Trigonal NiCuSi4 from first principles

This crystal was derived from CoCuSi4 (R-3m; itself made from NiSi2 by substitution) by replacing Co by Ni.

VASP relaxed the cell in PBE, with PBE PAW potentials (Si, Ni, Cu), a 500 eV cutoff, Gaussian smearing of 0.1 eV. A copy was also relaxed with the machine-learned potential SevenNet-0, r2SCAN (our DFT code) and PBEsol (our DFT code).

Computing times, on virtual CPUs of a shared Intel Xeon (Granite Rapids) server
Method | k-points | One run
PBE (VASP) | 11×11×11 | not given
PBEsol (our DFT code) | 11×11×11 | 18 s on 1 CPU
r2SCAN (our DFT code) | 11×11×11 | 97 s on 1 CPU
SevenNet-0 | n/a | under 1 s on 1 CPU
One run is the wall time to compute the 6-atom cell from scratch, at fixed geometry with those k-points, plus any analysis of its bands, orbitals and charges, which differs between methods.

The density of states is a broadened average over interpolated bands, and can be 20% or more from the value at the Fermi level itself. The properties listed below are for a state with no moment on Ni.

Method | Formation energy (eV/atom) | Volume per atom (Å³) | Bulk modulus (GPa) | Density of states at E_F (states/eV per atom)
PBE | −0.065 | 14.30 | n/a | 0.31
SevenNet-0 | −0.138 | 14.18 | 119 | n/a
r2SCAN | −0.037 | 13.85 | n/a | 0.28
PBEsol | −0.158 | 13.83 | n/a | 0.31

It has no band gap in PBE.

At 0 K, SevenNet-0 finds no imaginary vibration in a supercell of 48 atoms.

The crystal is trigonal, R-3m (No. 166, hexagonal axes), with a = 3.929 Å, c = 19.255 Å. Its sites are Si 6c (0, 0, 0.3726), 6c (0, 0, 0.1226); Ni 3a (0, 0, 0); Cu 3b (0, 0, 1/2).